Relaxed structures: CaGaAl2As

A uniaxial stress strained CaGaAl2As along [0001]. Positive strain is tensile. Indices refer to the conventional cell of the ordered crystal (P3m1). The atoms and the rest of the lattice relaxed, so that the only stress is the imposed one.

CaGaAl2As (P3m1), relaxed in PW91 (VASP):
{"group": "P3m1", "cell": {"a": 4.215, "c": 7.236}, "sites": [["Al", "1a", 0, 0, 0.3562], ["Al", "1c", "2/3", "1/3", 0.612], ["As", "1a", 0, 0, 0.7502], ["Ca", "1b", "1/3", "2/3", 0.0171], ["Ga", "1c", "2/3", "1/3", 0.2646]]}

CaGaAl2As (P3m1), -1% uniaxial strain along [0001], relaxed in PBE (GPAW):
{"group": "P3m1", "cell": {"a": 4.239, "c": 7.167}, "sites": [["Al", "1a", 0, 0, 0.3598], ["Al", "1c", "2/3", "1/3", 0.6135], ["As", "1a", 0, 0, 0.7506], ["Ca", "1b", "1/3", "2/3", 0.0156], ["Ga", "1c", "2/3", "1/3", 0.2604]]}

CaGaAl2As (P3m1), -1% uniaxial strain along [0001], relaxed in PW91 (VASP):
{"group": "P3m1", "cell": {"a": 4.223, "c": 7.162}, "sites": [["Al", "1a", 0, 0, 0.3557], ["Al", "1c", "2/3", "1/3", 0.6132], ["As", "1a", 0, 0, 0.7511], ["Ca", "1b", "1/3", "2/3", 0.0167], ["Ga", "1c", "2/3", "1/3", 0.2633]]}

CaGaAl2As (P3m1), -2% uniaxial strain along [0001], relaxed in PBE (GPAW):
{"group": "P3m1", "cell": {"a": 4.249, "c": 7.095}, "sites": [["Al", "1a", 0, 0, 0.359], ["Al", "1c", "2/3", "1/3", 0.615], ["As", "1a", 0, 0, 0.7515], ["Ca", "1b", "1/3", "2/3", 0.0152], ["Ga", "1c", "2/3", "1/3", 0.2593]]}

CaGaAl2As (P3m1), -2% uniaxial strain along [0001], relaxed in PW91 (VASP):
{"group": "P3m1", "cell": {"a": 4.233, "c": 7.09}, "sites": [["Al", "1a", 0, 0, 0.3551], ["Al", "1c", "2/3", "1/3", 0.6146], ["As", "1a", 0, 0, 0.7518], ["Ca", "1b", "1/3", "2/3", 0.0164], ["Ga", "1c", "2/3", "1/3", 0.2621]]}

CaGaAl2As (P3m1), -3% uniaxial strain along [0001], relaxed in PBE (GPAW):
{"group": "P3m1", "cell": {"a": 4.26, "c": 7.023}, "sites": [["Al", "1a", 0, 0, 0.3582], ["Al", "1c", "2/3", "1/3", 0.6166], ["As", "1a", 0, 0, 0.7523], ["Ca", "1b", "1/3", "2/3", 0.0149], ["Ga", "1c", "2/3", "1/3", 0.2581]]}

CaGaAl2As (P3m1), -3% uniaxial strain along [0001], relaxed in PW91 (VASP):
{"group": "P3m1", "cell": {"a": 4.243, "c": 7.018}, "sites": [["Al", "1a", 0, 0, 0.3544], ["Al", "1c", "2/3", "1/3", 0.6161], ["As", "1a", 0, 0, 0.7526], ["Ca", "1b", "1/3", "2/3", 0.0159], ["Ga", "1c", "2/3", "1/3", 0.261]]}

CaGaAl2As (P3m1), -3% uniaxial strain along [0001], other dimensions held, relaxed in PBE (GPAW):
{"group": "P3m1", "cell": {"a": 4.23, "c": 7.023}, "sites": [["Al", "1a", 0, 0, 0.3592], ["Al", "1c", "2/3", "1/3", 0.6157], ["As", "1a", 0, 0, 0.7527], ["Ca", "1b", "1/3", "2/3", 0.0148], ["Ga", "1c", "2/3", "1/3", 0.2576]]}

CaGaAl2As (P3m1), -3% uniaxial strain along [0001], other dimensions held, relaxed in PW91 (VASP):
{"group": "P3m1", "cell": {"a": 4.215, "c": 7.018}, "sites": [["Al", "1a", 0, 0, 0.3553], ["Al", "1c", "2/3", "1/3", 0.6153], ["As", "1a", 0, 0, 0.7529], ["Ca", "1b", "1/3", "2/3", 0.0158], ["Ga", "1c", "2/3", "1/3", 0.2607]]}
